Relaxed structures: HfZrTiN3

In HfZrTiN3, one N atom in 12 (next to 3 Hf and 3 Zr) was replaced by C or O. All runs used one cell of 24 atoms, in which the atoms and the lattice relaxed.

C substituting for N (next to 3 Hf and 3 Zr) in HfZrTiN3 (P3m1), 1 in 12, relaxed in PBE (VASP):
{"group": "P3m1", "cell": {"a": 6.355, "c": 7.717}, "sites": [["C", "1a", 0, 0, 0.1622], ["Hf", "1c", "2/3", "1/3", 0.9914], ["Hf", "3d", 0.1657, 0.3314, 0.9925], ["N", "1b", "1/3", "2/3", 0.8249], ["N", "1c", "2/3", "1/3", 0.517], ["N", "3d", 0.1669, 0.3337, 0.5154], ["N", "3d", 0.3349, 0.1674, 0.8258], ["N", "3d", 0.5, 0, 0.1594], ["Ti", "1a", 0, 0, 0.6641], ["Ti", "3d", 0.0004, 0.5002, 0.6644], ["Zr", "1b", "1/3", "2/3", 0.3429], ["Zr", "3d", 0.3319, 0.1659, 0.3417]]}
